Relaxed structures: TaMnSi

In TaMnSi, one Si atom in 9 (next to 6 Mn and 3 Ta) was replaced by Ga, Ge or As. All runs used one cell of 27 atoms, in which the atoms and the lattice relaxed.

TaMnSi (P31m), spin-polarized, relaxed in PBEsol (GPAW):
{"group": "P31m", "cell": {"a": 6.342, "c": 3.459}, "sites": [["Mn", "3c", 0, 0.2462, 0.0002], ["Si", "1a", 0, 0, 0.5002], ["Si", "2b", "1/3", "2/3", 0.9999], ["Ta", "3c", 0, 0.5885, 0.4998]]}

Ga substituting for Si (next to 6 Mn and 3 Ta) in TaMnSi (P31m), 1 in 9, spin-polarized, relaxed in PBEsol (GPAW):
{"group": "R3m", "cell": {"a": 11.016, "c": 10.383}, "sites": [["Ga", "3a", 0, 0, 0.1593], ["Mn", "9b", 0.1631, 0.0816, 0.3396], ["Mn", "9b", 0.1661, 0.0831, 0.6742], ["Mn", "9b", 0.1693, 0.0847, 0.9861], ["Si", "3a", 0, 0, 0.5087], ["Si", "3a", 0, 0, 0.8324], ["Si", "18c", 0.0004, 0.3313, 0.3333], ["Ta", "9b", 0.0541, 0.527, 0.4987], ["Ta", "9b", 0.0571, 0.5286, 0.8324], ["Ta", "9b", 0.0618, 0.5309, 0.169]]}

Ge substituting for Si (next to 6 Mn and 3 Ta) in TaMnSi (P31m), 1 in 9, spin-polarized, relaxed in PBEsol (GPAW):
{"group": "R3m", "cell": {"a": 10.974, "c": 10.459}, "sites": [["Ge", "3a", 0, 0, 0.1649], ["Mn", "9b", 0.1642, 0.0821, 0.3394], ["Mn", "9b", 0.165, 0.0825, 0.6683], ["Mn", "9b", 0.1656, 0.0828, 0.9922], ["Si", "3a", 0, 0, 0.5043], ["Si", "3a", 0, 0, 0.8308], ["Si", "18c", 0.001, 0.3339, 0], ["Ta", "9b", 0.056, 0.528, 0.4993], ["Ta", "9b", 0.0566, 0.5283, 0.8333], ["Ta", "9b", 0.0589, 0.5294, 0.1675]]}

As substituting for Si (next to 6 Mn and 3 Ta) in TaMnSi (P31m), 1 in 9, spin-polarized, relaxed in PBEsol (GPAW):
{"group": "R3m", "cell": {"a": 10.932, "c": 10.528}, "sites": [["As", "3a", 0, 0, 0.1662], ["Mn", "9b", 0.163, 0.0815, 0.3405], ["Mn", "9b", 0.1634, 0.0817, 0.9921], ["Mn", "9b", 0.1652, 0.0826, 0.6673], ["Si", "3a", 0, 0, 0.5046], ["Si", "3a", 0, 0, 0.8291], ["Si", "18c", 0.0014, 0.3334, 0], ["Ta", "9b", 0.0558, 0.5279, 0.4989], ["Ta", "9b", 0.0565, 0.5282, 0.8339], ["Ta", "9b", 0.0579, 0.5289, 0.1672]]}
